Relaxed structures: ScGa3

In ScGa3, every Ga atom was replaced by In or Pt. Each began in the structure of ScGa3, and the atoms and the lattice relaxed within its symmetry.

ScGa3 (Pm-3m), relaxed in r2SCAN+rVV10 (VASP):
{"group": "Pm-3m", "cell": {"a": 4.058}, "sites": [["Ga", "3c", 0, 0.5, 0.5], ["Sc", "1a", 0, 0, 0]]}

ScIn3 (Pm-3m), relaxed in r2SCAN+rVV10 (VASP):
{"group": "Pm-3m", "cell": {"a": 4.477}, "sites": [["In", "3c", 0, 0.5, 0.5], ["Sc", "1a", 0, 0, 0]]}

ScPt3 (Pm-3m), relaxed in r2SCAN+rVV10 (VASP):
{"group": "Pm-3m", "cell": {"a": 3.972}, "sites": [["Pt", "3c", 0, 0.5, 0.5], ["Sc", "1a", 0, 0, 0]]}

ScPt3 (Pm-3m), held on the lattice of ScGa3, relaxed in PBE (GPAW):
{"group": "Pm-3m", "cell": {"a": 4.122}, "sites": [["Pt", "3c", 0, 0.5, 0.5], ["Sc", "1a", 0, 0, 0]]}

ScPt3 (Pm-3m), held on the lattice of ScGa3, relaxed in PBEsol (VASP):
{"group": "Pm-3m", "cell": {"a": 4.049}, "sites": [["Pt", "3c", 0, 0.5, 0.5], ["Sc", "1a", 0, 0, 0]]}

ScPt3 (Pm-3m), held on the lattice of ScGa3, relaxed in r2SCAN+rVV10 (VASP):
{"group": "Pm-3m", "cell": {"a": 4.058}, "sites": [["Pt", "3c", 0, 0.5, 0.5], ["Sc", "1a", 0, 0, 0]]}
